Tetragonal Mn2Ni from first principles

Mn2Ni was built from Fe2Ni (Fmmm; itself made from Fe by substitution) by replacing Fe by Mn.

Structure relaxed by PBE in our DFT code. Also run on that structure: r2SCAN (VASP) and LDA (Quantum ESPRESSO). Relaxed separately: the machine-learned potential PET-OMat-S.

Computing times, on virtual CPUs of a shared Intel Xeon (Granite Rapids) server
Method | k-points | One run
PBE (our DFT code) | 15×15×15 | 1.8 min on 2 CPUs
LDA (Quantum ESPRESSO) | 15×15×15 | not given
r2SCAN (VASP) | 15×15×15 | not given
PET-OMat-S | n/a | 3.1 s on 1 CPU
One run is the wall time to compute the 3-atom cell from scratch, at fixed geometry with those k-points, plus any analysis of its bands, orbitals and charges, which differs between methods.

The density of states is a broadened average over interpolated bands, and can be 20% or more from the value at the Fermi level itself. The formation energy's elemental references include antiferromagnetic fcc Mn. The Fermi velocity is from interpolated bands, which at times puts it 10 to 20% too low. Bulk Mn2Ni was computed with parallel spins. At its relaxed geometry under PBE, the lower of two antiparallel starts ends about 115 meV per magnetic atom lower, so the moment, gap and stability given are not the ground state's.

Property | Method and value
Formation energy (eV/atom) | PBE gives 0.055, PET-OMat-S gives 0.011
Spin moment per atom (μB) | PBE gives 0.81, r2SCAN gives 2.11, LDA gives 0.03
Volume per atom (Å³) | PBE gives 10.93, PET-OMat-S gives 11.32
Bulk modulus (GPa) | PET-OMat-S gives 112
Density of states at E_F (states/eV per atom) | PBE gives 1.40, r2SCAN gives 1.16, LDA gives 1.72
Highest phonon at Γ (cm⁻¹) | PBE gives 288, PET-OMat-S gives 247
Mean Fermi velocity (10⁵ m/s) | PBE gives 2.6, r2SCAN gives 2.5, LDA gives 2.3

It has no band gap in PBE, and the states at the Fermi level are mainly Mn d and Ni d. The force field MEAM disagrees on the bulk modulus, giving 148 GPa.

At 0 K, PBE finds no imaginary vibration at the zone centre. In PBE it is unstable against its elements.

The crystal is tetragonal, I4/mmm (No. 139), with a = 2.442 Å, c = 10.994 Å. Its sites are Mn 4e (0, 0, 0.3337); Ni 2a (0, 0, 0).